Orthorhombic CoRh from first principles

CoRh was built from CoNi (Pnma) by replacing Ni by Rh.

How was it computed?
Structure relaxed by r2SCAN in our DFT code. Also run on that structure: OFR2 (VASP). Relaxed separately: PBEsol (our DFT code) and the machine-learned potential PET-OMat-S.

Computing times, on virtual CPUs of a shared AMD EPYC server
Method | k-points | One run
r2SCAN (our DFT code) | 9×10×8 | 1.8 min on 2 CPUs
r2SCAN (VASP) | 9×10×8 | not given
PBEsol (our DFT code) | 9×10×8 | 2.5 min on 1 CPU
OFR2 (VASP) | 9×10×8 | not given
r2SCAN+rVV10 (our DFT code) | 9×10×8 | 53 s on 2 CPUs
PET-OMat-S | n/a | under 1 s on 1 CPU
PBEsol+DMFT (w2dynamics) | 8×8×8 | not given
One run is the wall time to compute the 8-atom cell from scratch, at fixed geometry with those k-points, plus any analysis of its bands, orbitals and charges, which differs between methods. DMFT's k-points and times are for primitive cells, which can have fewer atoms, and one run covers its bands and all the iterations of its loop.

r2SCAN tends to overstate a metal's moments. OFR2 is an orbital-free form of r2SCAN, made for metals, which takes the density's Laplacian in place of the kinetic energy density. The density of states is a broadened average over interpolated bands, and can be 20% or more from the value at the Fermi level itself. The spins were started parallel, and another order may lie lower.

Where are the atoms?
{"space_group": "Pnma (No. 62)", "abc_angstrom": [4.6, 4.201, 5.209], "angles": [90, 90, 90], "sites": [["Co", "4c", 0.0812, 0.25, 0.8751], ["Rh", "4c", 0.0966, 0.25, 0.3741]]}

What does the calculation predict?
Formation energy (eV/atom): r2SCAN gives 0.003, PBEsol gives 0.065, PET-OMat-S gives 0.040
Spin moment per atom (μB): r2SCAN gives 1.47, PBEsol gives 0.99, OFR2 gives 1.21
Volume per atom (Å³): r2SCAN gives 12.58, PBEsol gives 12.11, PET-OMat-S gives 12.65
Bulk modulus (GPa): PBEsol gives 237, PET-OMat-S gives 119
Density of states at E_F (states/eV per atom): r2SCAN gives 0.75, PBEsol gives 1.52, OFR2 gives 1.47
Shear modulus (GPa): PBEsol gives 112, PET-OMat-S gives 91

It has no band gap in r2SCAN, and the states at the Fermi level are mainly Co d and Rh d. The hybrid HSEsol in our DFT code has no result, as it relaxes the crystal to another structure. The hybrid HSE06 in our DFT code has no result, as its relaxation didn't settle in 14 steps. Dynamical mean-field theory (PBEsol+DMFT in w2dynamics; U = 7.3 eV and J = 0.88 eV on Co d; U = 4.5 eV and J = 0.67 eV on Rh d) describes the paramagnet at 600 K. Such results depend on U and J. The paramagnet is a Fermi liquid. It has a mass enhancement of 2.0 and unscreened d moments of up to 0.9 μB.

What has been measured?
A sample of this composition has been made, with a cell that fits Fm-3m (Koester and Horn, 1952).

What is known of its stability?
At 0 K, PBEsol finds no imaginary vibration at the zone centre.